Relaxed structures: Hf4FeSi

Films of Hf4FeSi with (101) faces were cut to different thicknesses. Each has the bulk's composition, and bare surfaces. Indices refer to the conventional cell of the ordered crystal (P4/mcc). The in-plane lattice was held at the bulk's, and all atoms relaxed.

The (101) surface of Hf4FeSi (P4/mcc), 4.1 Å film, relaxed in r2SCAN:
12
Lattice="6.3674 0 0 0 8.4054 0 0 0 15.8225" pbc="T T F"
Hf 2.215 7.23 6.63
Hf 5.379 3.404 6.748
Si 3.098 1.452 6.913
Fe 6.35 5.955 7.022
Hf 5.379 8.272 7.142
Hf 2.038 4.107 7.31
Hf 4.329 5.704 8.512
Hf 0.988 1.54 8.681
Fe 0.018 3.857 8.801
Si 3.269 8.359 8.909
Hf 0.988 6.408 9.075
Hf 4.153 2.581 9.192

The (101) surface of Hf4FeSi (P4/mcc), 4.1 Å film, relaxed in PBEsol:
12
Lattice="6.3466 0 0 0 8.3079 0 0 0 15.8225" pbc="T T F"
Hf 2.239 7.14 6.642
Hf 5.335 3.371 6.765
Si 3.082 1.451 6.899
Fe 6.309 5.885 7.018
Hf 5.356 8.194 7.141
Hf 2.034 4.044 7.294
Hf 4.313 5.653 8.528
Hf 0.991 1.503 8.682
Fe 0.038 3.812 8.805
Si 3.264 8.246 8.923
Hf 1.011 6.327 9.057
Hf 4.107 2.557 9.18

The (101) surface of Hf4FeSi (P4/mcc), 4.1 Å film, relaxed in r2SCAN+rVV10:
12
Lattice="6.352 0 0 0 8.3714 0 0 0 15.8225" pbc="T T F"
Hf 2.213 7.2 6.627
Hf 5.361 3.387 6.75
Si 3.088 1.451 6.912
Fe 6.332 5.928 7.019
Hf 5.369 8.242 7.137
Hf 2.034 4.089 7.304
Hf 4.318 5.683 8.518
Hf 0.983 1.53 8.686
Fe 0.02 3.844 8.804
Si 3.264 8.321 8.91
Hf 0.991 6.385 9.072
Hf 4.139 2.572 9.196

The (101) surface of Hf4FeSi (P4/mcc), 6.1 Å film, relaxed in r2SCAN:
18
Lattice="6.3674 0 0 0 8.4054 0 0 0 17.8702" pbc="T T F"
Hf 2.139 7.356 6.585
Hf 5.338 3.485 6.715
Si 3.182 1.533 6.842
Fe 0.074 5.896 6.949
Hf 5.354 8.238 7.217
Hf 1.962 4.179 7.321
Hf 4.309 5.734 8.572
Hf 1.006 1.524 8.677
Fe 6.316 4.031 8.935
Si 3.198 8.234 8.935
Hf 1.006 6.537 9.193
Hf 4.309 2.328 9.299
Hf 1.962 3.882 10.549
Hf 5.354 8.229 10.654
Fe 0.074 2.166 10.921
Si 3.182 6.529 11.028
Hf 5.338 4.577 11.155
Hf 2.139 0.706 11.285

The (101) surface of Hf4FeSi (P4/mcc), 6.1 Å film, relaxed in PBEsol:
18
Lattice="6.3466 0 0 0 8.3079 0 0 0 17.8702" pbc="T T F"
Hf 2.144 7.218 6.622
Hf 5.33 3.386 6.763
Si 3.16 1.487 6.861
Fe 0.056 5.784 6.971
Hf 5.349 8.115 7.25
Hf 2.002 4.086 7.376
Hf 4.25 5.645 8.573
Hf 0.978 1.47 8.671
Fe 6.334 3.984 8.935
Si 3.188 8.138 8.935
Hf 0.978 6.498 9.199
Hf 4.25 2.323 9.297
Hf 2.002 3.883 10.495
Hf 5.349 8.161 10.62
Fe 0.056 2.184 10.899
Si 3.16 6.481 11.009
Hf 5.33 4.582 11.107
Hf 2.144 0.75 11.248

The (101) surface of Hf4FeSi (P4/mcc), 6.1 Å film, relaxed in r2SCAN+rVV10:
18
Lattice="6.352 0 0 0 8.3714 0 0 0 17.8702" pbc="T T F"
Hf 2.137 7.318 6.586
Hf 5.329 3.46 6.715
Si 3.172 1.526 6.845
Fe 0.068 5.866 6.95
Hf 5.345 8.203 7.218
Hf 1.962 4.157 7.327
Hf 4.295 5.705 8.572
Hf 1 1.514 8.679
Fe 6.304 4.014 8.935
Si 3.191 8.2 8.935
Hf 1 6.515 9.192
Hf 4.295 2.324 9.299
Hf 1.962 3.872 10.544
Hf 5.345 8.197 10.652
Fe 0.068 2.162 10.92
Si 3.172 6.503 11.025
Hf 5.329 4.569 11.155
Hf 2.137 0.711 11.284
